Relaxed structures: Rb2S

In Rb2S, every Rb atom was replaced by Li, Na, K or Cs. Each began in the structure of Rb2S, and the atoms and the lattice relaxed within its symmetry.

Li2S (Pnma), relaxed in PBEsol (VASP):
{"group": "Pnma", "cell": {"a": 6.229, "b": 3.764, "c": 7.178}, "sites": [["Li", "4c", 0.0242, 0.25, 0.8321], ["Li", "4c", 0.1419, 0.25, 0.4292], ["S", "4c", 0.2448, 0.75, 0.6118]]}

Na2S (Pnma), relaxed in PBEsol (VASP):
{"group": "Pnma", "cell": {"a": 7.081, "b": 4.281, "c": 8.338}, "sites": [["Na", "4c", 0.0237, 0.25, 0.8314], ["Na", "4c", 0.1458, 0.25, 0.4283], ["S", "4c", 0.2468, 0.75, 0.6142]]}

K2S (Pnma), relaxed in PBEsol (VASP):
{"group": "Pnma", "cell": {"a": 7.889, "b": 4.823, "c": 9.429}, "sites": [["K", "4c", 0.0221, 0.25, 0.8295], ["K", "4c", 0.147, 0.25, 0.4256], ["S", "4c", 0.2495, 0.75, 0.6114]]}

Cs2S (Pnma), relaxed in PBEsol (VASP):
{"group": "Pnma", "cell": {"a": 8.522, "b": 5.294, "c": 10.298}, "sites": [["Cs", "4c", 0.0243, 0.25, 0.8296], ["Cs", "4c", 0.144, 0.25, 0.4256], ["S", "4c", 0.2444, 0.25, 0.1102]]}

K2S (Pnma), held on the lattice of Rb2S, relaxed in PBEsol (VASP):
{"group": "Pnma", "cell": {"a": 8.218, "b": 5.049, "c": 9.868}, "sites": [["K", "4c", 0.0031, 0.25, 0.8448], ["K", "4c", 0.1403, 0.25, 0.4174], ["S", "4c", 0.2474, 0.25, 0.0995]]}
